Trigonal Ba2IrZn6 from first principles

This crystal was derived from Ca2IrZn6 (P-3m1) by replacing Ca by Ba.

r2SCAN: meta-GGA DFT (our DFT code), gave the structure
HSE06: hybrid DFT (our DFT code), relaxed for itself
PBEsol: plane-wave DFT (VASP), relaxed for itself
LDA+SOC: plane-wave DFT (our DFT code), relaxed for itself

Computing times, on virtual CPUs of a shared AMD EPYC server
Method | k-points | One run
r2SCAN (our DFT code) | 7×7×5 | 55 s on 1 CPU
r2SCAN (VASP) | 7×7×5 | not given
PBEsol (VASP) | 7×7×5 | not given
LDA+SOC (our DFT code) | 7×7×5 | 39 s on 2 CPUs
r2SCAN+SOC (our DFT code) | 7×7×5 | 54 s on 2 CPUs
OFR2 (VASP) | 7×7×5 | not given
HSE06 (our DFT code) | 7×7×5 | 41 s on 8 CPUs
One run is the wall time to compute the 9-atom cell from scratch, at fixed geometry with those k-points, plus any analysis of its bands, orbitals and charges, which differs between methods.

HSE06 tends to make a metal's bands too wide and its moments too large, so a GGA is often nearer to measurement. The density of states is a broadened average over interpolated bands, and can be 20% or more from the value at the Fermi level itself.

Property | r2SCAN | HSE06 | PBEsol | LDA+SOC
Formation energy (eV/atom) | −0.178 | −0.174 | −0.140 | −0.142
Volume per atom (Å³) | 22.88 | 23.45 | 21.17 | 20.11
Density of states within 0.4 eV of E_F (states/eV per atom) | 0.51 | 0.47 | 0.54 | 0.53

It has no band gap in r2SCAN. It has none in HSE06 either.

At 0 K, the machine-learned potential PET-OMat-S finds no imaginary vibration in a supercell of 72 atoms.

The crystal is trigonal (P-3m1). Its primitive cell in fractional coordinates:
a, b, c = 6.355, 6.355, 5.889 Å; α, β, γ = 90°, 90°, 120°
Ba 0.3333 0.6667 0.1672
Ba 0.6667 0.3333 0.8328
Zn 0.151 0.849 0.6742
Zn 0.849 0.151 0.3258
Zn 0.151 0.3019 0.6742
Zn 0.849 0.6981 0.3258
Zn 0.6981 0.849 0.6742
Zn 0.3019 0.151 0.3258
Ir 0 0 0